Relaxed structures: WMoS4

Sheets with different numbers of (001) layers were taken from layered WMoS4, stacked as in the bulk. Indices refer to the conventional cell of the ordered crystal (Pm). On the hexagonal axes of the simpler crystal in which Mo and W aren't told apart, (001) is of the type {0001}. Each sheet stands free in vacuum, and its atoms and in-plane lattice relaxed.

A sheet of WMoS4 (Pm), 1 layer, relaxed in PBE+D3(BJ):
6
Lattice="5.4695 0 0 0 3.1574 0 0 0 16.1353" pbc="T T F"
S 1.823 0 6.497
S 4.557 1.579 6.496
Mo 5.465 0 8.068
W 2.74 1.579 8.068
S 1.823 0 9.639
S 4.557 1.579 9.639

A sheet of WMoS4 (Pm), 2 layers, relaxed in PBE+D3(BJ):
12
Lattice="5.4682 0 0 0 3.1567 0 0 0 22.154" pbc="T T F"
S 1.822 0 6.486
S 4.555 1.578 6.485
Mo 5.462 0 8.056
W 2.738 1.578 8.056
S 1.822 0 9.625
S 4.556 1.578 9.625
S 0.001 0 12.53
S 2.734 1.578 12.529
Mo 3.641 0 14.097
W 0.917 1.578 14.097
S 0.001 0 15.668
S 2.734 1.578 15.669

A sheet of WMoS4 (Pm), 4 layers, relaxed in PBE+D3(BJ):
24
Lattice="5.4677 0 0 0 3.1566 0 0 0 34.1914" pbc="T T F"
S 1.821 0 6.48
S 4.554 1.578 6.479
Mo 5.46 0 8.05
W 2.737 1.578 8.051
S 1.821 0 9.619
S 4.554 1.578 9.619
S 5.466 0 12.516
S 2.732 1.578 12.515
Mo 3.639 0 14.082
W 0.915 1.578 14.082
S 5.466 0 15.651
S 2.732 1.578 15.651
S 3.645 0 18.541
S 0.911 1.578 18.541
Mo 1.818 0 20.108
W 4.562 1.578 20.108
S 3.646 0 21.676
S 0.911 1.578 21.677
S 1.824 0 24.573
S 4.557 1.578 24.572
Mo 5.464 0 26.141
W 2.74 1.578 26.14
S 1.824 0 27.712
S 4.557 1.578 27.712
